Relaxed structures: Mn3Fe3GaGe

Biaxial strain was applied to Mn3Fe3GaGe in the (001) plane. Positive strain is tensile. The atoms and the rest of the lattice relaxed, so that the only stress is the imposed one.

Mn3Fe3GaGe (P4mm), +0.75% biaxial strain in the (001) plane, spin-polarized, relaxed in PBE (VASP):
{"group": "P4mm", "cell": {"a": 3.653, "c": 7.298}, "sites": [["Fe", "1b", 0.5, 0.5, 0.5025], ["Fe", "2c", 0, 0.5, 0.7485], ["Ga", "1a", 0, 0, 0.5], ["Ge", "1a", 0, 0, 0.0012], ["Mn", "1b", 0.5, 0.5, 0.9979], ["Mn", "2c", 0, 0.5, 0.2508]]}

Mn3Fe3GaGe (P4mm), +1.5% biaxial strain in the (001) plane, spin-polarized, relaxed in PBE (VASP):
{"group": "P4mm", "cell": {"a": 3.68, "c": 7.217}, "sites": [["Fe", "1b", 0.5, 0.5, 0.5031], ["Fe", "2c", 0, 0.5, 0.7483], ["Ga", "1a", 0, 0, 0.5001], ["Ge", "1a", 0, 0, 0.0011], ["Mn", "1b", 0.5, 0.5, 0.9973], ["Mn", "2c", 0, 0.5, 0.2509]]}

Mn3Fe3GaGe (P4mm), +2.25% biaxial strain in the (001) plane, spin-polarized, relaxed in PBE (VASP):
{"group": "P4mm", "cell": {"a": 3.707, "c": 7.132}, "sites": [["Fe", "1b", 0.5, 0.5, 0.5037], ["Fe", "2c", 0, 0.5, 0.7485], ["Ga", "1a", 0, 0, 0.5003], ["Ge", "1a", 0, 0, 0.0008], ["Mn", "1b", 0.5, 0.5, 0.9967], ["Mn", "2c", 0, 0.5, 0.2507]]}

Mn3Fe3GaGe (P4mm), +2.25% biaxial strain in the (001) plane, other dimensions held, spin-polarized, relaxed in PBE (VASP):
{"group": "P4mm", "cell": {"a": 3.707, "c": 7.375}, "sites": [["Fe", "1b", 0.5, 0.5, 0.5033], ["Fe", "2c", 0, 0.5, 0.7484], ["Ga", "1a", 0, 0, 0.4995], ["Ge", "1a", 0, 0, 0.0018], ["Mn", "1b", 0.5, 0.5, 0.9973], ["Mn", "2c", 0, 0.5, 0.2506]]}
